Relaxed structures: WTiO4

A uniaxial stress strained WTiO4 along [001]. Positive strain is tensile. Indices refer to the conventional cell of the ordered crystal (Cmmm). On the tetragonal axes of the simpler crystal in which Ti and W aren't told apart, [001] is of the type <001>. The atoms and the rest of the lattice relaxed, so that the only stress is the imposed one.

WTiO4 (Cmmm), +2% uniaxial strain along [001], relaxed in PBEsol (GPAW):
{"group": "Cmmm", "cell": {"a": 6.592, "b": 6.811, "c": 2.896}, "sites": [["O", "4g", 0.2038, 0, 0], ["O", "4j", 0, 0.2933, 0.5], ["Ti", "2d", 0, 0, 0.5], ["W", "2b", 0, 0.5, 0]]}

WTiO4 (Cmmm), +3% uniaxial strain along [001], relaxed in PBEsol (GPAW):
{"group": "Cmmm", "cell": {"a": 6.573, "b": 6.787, "c": 2.924}, "sites": [["O", "4g", 0.203, 0, 0], ["O", "4j", 0, 0.2942, 0.5], ["Ti", "2d", 0, 0, 0.5], ["W", "2b", 0, 0.5, 0]]}

WTiO4 (Cmmm), +3% uniaxial strain along [001], other dimensions held, relaxed in PBEsol (GPAW):
{"group": "Cmmm", "cell": {"a": 6.63, "b": 6.856, "c": 2.924}, "sites": [["O", "4g", 0.2036, 0, 0], ["O", "4j", 0, 0.2949, 0.5], ["Ti", "2d", 0, 0, 0.5], ["W", "2b", 0, 0.5, 0]]}
